Relaxed structures: In3Ga4P3As4

In In3Ga4P3As4, one In atom in 9 (next to 4 As) was replaced by Ge or Cd. All runs used one cell of 42 atoms, in which the atoms and the lattice relaxed.

In3Ga4P3As4 (R3m), relaxed in r2SCAN+D3(BJ)-ATM:
{"group": "R3m", "cell": {"a": 4.057, "c": 70.001}, "sites": [["As", "3a", 0, 0, 0.2496], ["As", "3a", 0, 0, 0.3937], ["As", "3a", 0, 0, 0.6808], ["As", "3a", 0, 0, 0.9682], ["Ga", "3a", 0, 0, 0.0029], ["Ga", "3a", 0, 0, 0.4286], ["Ga", "3a", 0, 0, 0.7157], ["Ga", "3a", 0, 0, 0.855], ["In", "3a", 0, 0, 0.1418], ["In", "3a", 0, 0, 0.2868], ["In", "3a", 0, 0, 0.5681], ["P", "3a", 0, 0, 0.1054], ["P", "3a", 0, 0, 0.5318], ["P", "3a", 0, 0, 0.8215]]}

Ge substituting for In (next to 4 As) in In3Ga4P3As4 (R3m), 1 in 9, relaxed in r2SCAN:
42
Lattice="-0.0016 7.0546 -0.0016 -6.1071 -3.5259 0.0032 2.0265 1.17 23.3412" pbc="T T T"
Ga -4.056 -0.013 0.215
Ga -0.026 -0.015 0.213
Ga -2.041 3.549 0.214
As -4.085 -2.358 0.971
As -2.04 1.185 0.97
As 0.005 4.695 0.968
Ga -4.079 -2.355 3.444
Ga -2.041 1.178 3.443
Ga -0.002 4.698 3.441
As -2.04 -1.178 4.206
As -0.004 2.349 4.213
As -4.076 2.35 4.215
Ga -2.038 -1.177 6.674
Ga -0.003 2.349 6.677
Ga -4.076 2.351 6.679
P -4.075 0 7.373
P -0.001 -0.001 7.374
P -2.039 3.525 7.372
In -4.075 -0.001 9.933
In -0.004 -0.002 9.936
In -2.04 3.526 9.931
P -2.041 1.176 10.849
P -0.003 4.698 10.848
P -4.072 -2.351 10.851
Ga -4.073 -2.352 13.207
Ga -2.039 1.175 13.205
Ga -0.003 4.701 13.204
P -2.028 -1.171 13.91
P -0.001 2.34 13.906
P -4.083 2.358 13.908
In -0.004 2.315 16.449
In -2.008 -1.16 16.454
In -4.106 2.367 16.451
As -2.04 3.525 17.449
As -4.075 -0.001 17.451
As -0.001 0 17.634
In -4.082 -0.005 20.043
In -2.047 3.522 20.041
Ge -0.011 -0.007 20.145
As -4.161 -2.402 21.075
As -1.967 1.126 21.075
As -0.01 4.788 21.073

Ge substituting for In (next to 4 As) in In3Ga4P3As4 (R3m), 1 in 9, relaxed in PBEsol (doubtful: it relaxed to a cell whose proportions differ from the given one's by over 8%):
42
Lattice="-0.0024 7.0352 -0.0021 -6.089 -3.5155 0.0043 2.0174 1.1648 23.2604" pbc="T T T"
Ga -4.044 -0.013 0.216
Ga -0.027 -0.016 0.213
Ga -2.036 3.54 0.214
As -4.074 -2.352 0.97
As -2.034 1.183 0.969
As 0.005 4.682 0.966
Ga -4.069 -2.349 3.439
Ga -2.037 1.174 3.437
Ga -0.004 4.684 3.435
As -2.035 -1.175 4.198
As -4.066 2.344 4.208
As -0.005 2.342 4.206
Ga -2.033 -1.174 6.662
Ga -4.065 2.345 6.669
Ga -0.004 2.342 6.667
P -2.034 3.515 7.349
P -4.064 0.001 7.351
P -0.001 -0.001 7.352
In -4.065 -0.002 9.899
In -0.006 -0.004 9.904
In -2.036 3.515 9.897
P -4.061 -2.345 10.812
P -2.038 1.173 10.81
P -0.006 4.684 10.808
Ga -4.062 -2.345 13.164
Ga -2.035 1.172 13.162
Ga -0.005 4.687 13.16
P -2.023 -1.168 13.856
P -0.003 2.332 13.851
P -4.073 2.351 13.854
In -2.002 -1.156 16.39
In -0.007 2.306 16.383
In -4.097 2.361 16.385
As -4.065 -0.001 17.382
As -2.036 3.515 17.38
As -0.001 -0.001 17.571
In -4.073 -0.006 19.965
In -2.044 3.511 19.963
Ge -0.014 -0.008 20.069
As -4.147 -2.394 21.001
As -1.968 1.124 21.001
As -0.013 4.769 20.998

Ge substituting for In (next to 4 As) in In3Ga4P3As4 (R3m), 1 in 9, relaxed in r2SCAN+D3(BJ)-ATM:
42
Lattice="-0.0014 7.0267 -0.0016 -6.0831 -3.5121 0.0032 2.0186 1.1654 23.2575" pbc="T T T"
Ga -4.04 -0.013 0.216
Ga -0.025 -0.014 0.214
Ga -2.032 3.534 0.215
As -4.068 -2.349 0.969
As -2.032 1.181 0.968
As 0.005 4.677 0.966
Ga -4.063 -2.346 3.433
Ga -2.033 1.173 3.432
Ga -0.002 4.68 3.43
As -2.032 -1.173 4.192
As -4.06 2.341 4.2
As -0.004 2.34 4.198
Ga -2.03 -1.172 6.65
Ga -4.059 2.342 6.655
Ga -0.003 2.34 6.654
P -4.059 0 7.344
P -0.001 -0.001 7.345
P -2.03 3.512 7.343
In -4.059 -0.001 9.894
In -0.004 -0.002 9.898
In -2.032 3.512 9.892
P -4.056 -2.342 10.811
P -2.034 1.172 10.81
P -0.004 4.68 10.808
Ga -4.057 -2.342 13.16
Ga -2.031 1.17 13.158
Ga -0.004 4.682 13.157
P -2.02 -1.166 13.858
P -4.068 2.348 13.856
P -0.002 2.33 13.854
In -1.999 -1.154 16.393
In -0.005 2.304 16.388
In -4.092 2.359 16.389
As -4.06 -0.001 17.389
As -2.032 3.511 17.387
As -0.001 -0.001 17.576
In -4.066 -0.005 19.97
In -2.039 3.508 19.969
Ge -0.011 -0.006 20.076
As -4.143 -2.392 21.003
As -1.96 1.122 21.003
As -0.01 4.768 21.001

Cd substituting for In (next to 4 As) in In3Ga4P3As4 (R3m), 1 in 9, spin-polarized, relaxed in r2SCAN:
42
Lattice="-0.0022 7.028 -0.0011 -6.083 -3.512 0.0021 2.0216 1.1672 23.5343" pbc="T T T"
Ga -4.067 0.004 0.209
Ga 0.003 0.002 0.212
Ga -2.032 3.504 0.208
As -4.053 -2.34 1.021
As -2.032 1.166 1.021
As -0.009 4.686 1.02
Ga -4.058 -2.343 3.472
Ga -2.032 1.169 3.471
Ga -0.006 4.684 3.47
As -2.031 -1.173 4.275
As -4.06 2.342 4.273
As -0.004 2.341 4.271
Ga -2.031 -1.173 6.728
Ga -4.059 2.342 6.726
Ga -0.004 2.342 6.725
P -4.059 0 7.446
P -0.002 -0.001 7.44
P -2.032 3.513 7.444
In -4.059 0 10.004
In -0.003 -0.002 9.996
In -2.032 3.513 10.003
P -4.06 -2.344 10.924
P -2.028 1.169 10.923
P -0.004 4.687 10.922
Ga -4.059 -2.344 13.279
Ga -2.028 1.169 13.278
Ga -0.003 4.687 13.277
P -2.036 -1.176 13.998
P -4.05 2.339 13.997
P -0.002 2.351 13.996
In -0.004 2.347 16.549
In -2.035 -1.175 16.553
In -4.054 2.339 16.55
As 0.001 0 17.575
As -4.057 0.001 17.659
As -2.03 3.514 17.658
Cd -0.004 -0.002 20.149
In -4.065 -0.001 20.313
In -2.036 3.508 20.312
As -4.095 -2.364 21.319
As -1.989 1.145 21.315
As -0.005 4.733 21.314

Cd substituting for In (next to 4 As) in In3Ga4P3As4 (R3m), 1 in 9, spin-polarized, relaxed in PBEsol (doubtful: it relaxed to a cell whose proportions differ from the given one's by over 8%):
42
Lattice="-0.0004 7.0024 -0.0011 -6.0641 -3.5009 0.0021 2.0154 1.1634 23.4578" pbc="T T T"
Ga -4.053 0.003 0.206
Ga 0.004 0.002 0.207
Ga -2.024 3.492 0.205
As -4.04 -2.333 1.018
As -2.024 1.161 1.017
As -0.007 4.669 1.016
Ga -4.045 -2.335 3.464
Ga -2.024 1.165 3.464
Ga -0.003 4.667 3.463
As -2.024 -1.169 4.267
As -4.045 2.333 4.265
As -0.002 2.333 4.264
Ga -2.025 -1.169 6.716
Ga -4.045 2.332 6.715
Ga -0.003 2.333 6.714
P -4.046 -0.001 7.426
P -0.002 -0.001 7.419
P -2.024 3.5 7.424
In -4.046 -0.001 9.971
In -0.003 -0.001 9.962
In -2.024 3.5 9.97
P -4.048 -2.337 10.888
P -2.021 1.164 10.886
P -0.003 4.67 10.885
Ga -4.048 -2.337 13.237
Ga -2.021 1.164 13.235
Ga -0.003 4.671 13.234
P -2.031 -1.173 13.946
P -4.037 2.329 13.945
P -0.002 2.342 13.944
In -2.032 -1.173 16.487
In -4.038 2.328 16.485
In -0.003 2.342 16.484
As -0.001 -0.001 17.518
As -4.045 -0.001 17.605
As -2.024 3.5 17.604
Cd -0.003 -0.002 20.074
In -4.05 -0.002 20.257
In -2.027 3.496 20.256
As -4.096 -2.365 21.241
As -1.971 1.133 21.238
As -0.004 4.728 21.237

Cd substituting for In (next to 4 As) in In3Ga4P3As4 (R3m), 1 in 9, spin-polarized, relaxed in r2SCAN+D3(BJ)-ATM:
42
Lattice="-0.0021 6.9999 -0.0012 -6.0589 -3.4981 0.0024 2.0128 1.1621 23.4505" pbc="T T T"
Ga -4.051 0.004 0.211
Ga 0.002 0.001 0.213
Ga -2.024 3.49 0.209
As -4.038 -2.331 1.019
As -2.024 1.161 1.019
As -0.009 4.667 1.018
Ga -4.043 -2.334 3.461
Ga -2.024 1.164 3.46
Ga -0.006 4.665 3.459
As -2.023 -1.168 4.26
As -4.044 2.333 4.258
As -0.004 2.332 4.257
Ga -2.024 -1.168 6.705
Ga -4.043 2.332 6.704
Ga -0.004 2.332 6.702
P -4.043 0 7.418
P -0.003 -0.002 7.411
P -2.024 3.499 7.416
In -4.044 -0.001 9.967
In -0.003 -0.002 9.958
In -2.024 3.498 9.966
P -4.044 -2.335 10.886
P -2.02 1.164 10.885
P -0.004 4.668 10.884
Ga -4.044 -2.335 13.234
Ga -2.02 1.164 13.232
Ga -0.004 4.669 13.231
P -2.029 -1.171 13.947
P -4.034 2.329 13.945
P -0.002 2.342 13.944
In -2.029 -1.172 16.492
In -4.037 2.328 16.489
In -0.005 2.339 16.488
As 0 0 17.51
As -4.042 0 17.598
As -2.023 3.499 17.597
Cd -0.004 -0.002 20.07
In -4.049 -0.002 20.238
In -2.028 3.494 20.237
As -4.081 -2.356 21.245
As -1.979 1.139 21.241
As -0.005 4.716 21.24
